La2CoTiS6 (P4/mmm)

This crystal was built from La2CoVO6 (P4/mmm; itself made from LaVO3 by substitution) by replacing O by S, then replacing V by Ti.

PBEsol: plane-wave DFT (VASP), gave the structure
MACE-MPA-0: machine-learned potential, relaxed for itself

Computing times, on virtual CPUs of a shared server
Method | k-points | One run
PBEsol (VASP) | 5×5×7 | 2.7 min on 2 CPUs
MACE-MPA-0 | n/a | under 1 s on 1 CPU
One run is the wall time to compute the 10-atom cell from scratch, at fixed geometry with those k-points, plus any analysis of its bands, orbitals and charges, which differs between methods.

A machine-learned potential finds that this structure, once disturbed, distorts and gains at least 109 meV per atom. The density of states is a broadened average over interpolated bands, and can be 20% or more from the value at the Fermi level itself. The orbitals' densities at the program's own Fermi level add up to more than the PBEsol density of states. Two such values in three are over 10% too low, and some by half. The properties listed below are for a state with no moment on Co. The formation energy's elemental references include the S8 molecule.

The crystal is tetragonal (P4/mmm). Its primitive cell in POSCAR format:
La2CoTiS6
1.0
6.3345 0 0
0 6.3345 0
0 0 4.6906
S Ti Co La
6 1 1 2
Direct
0.2413 0.2413 0
0.7587 0.2413 0
0 0 0.5
0.7587 0.7587 0
0.2413 0.7587 0
0.5 0.5 0.5
0.5 0.5 0
0 0 0
0 0.5 0.5
0.5 0 0.5

Formation energy (eV/atom): PBEsol gives −1.434, MACE-MPA-0 gives −1.325
Volume per atom (Å³): PBEsol gives 18.82, MACE-MPA-0 gives 19.79
Bulk modulus (GPa): MACE-MPA-0 gives 82
Density of states at E_F (states/eV per atom): PBEsol gives 0.24

It has no band gap in PBEsol, and the states at the Fermi level are mainly Co d and Ti d. PBEsol in the program GPAW has no result, as it didn't converge within the allowed steps.

At 0 K, MACE-MPA-0 finds it unstable, with imaginary vibration at the zone centre (down to 160i cm⁻¹).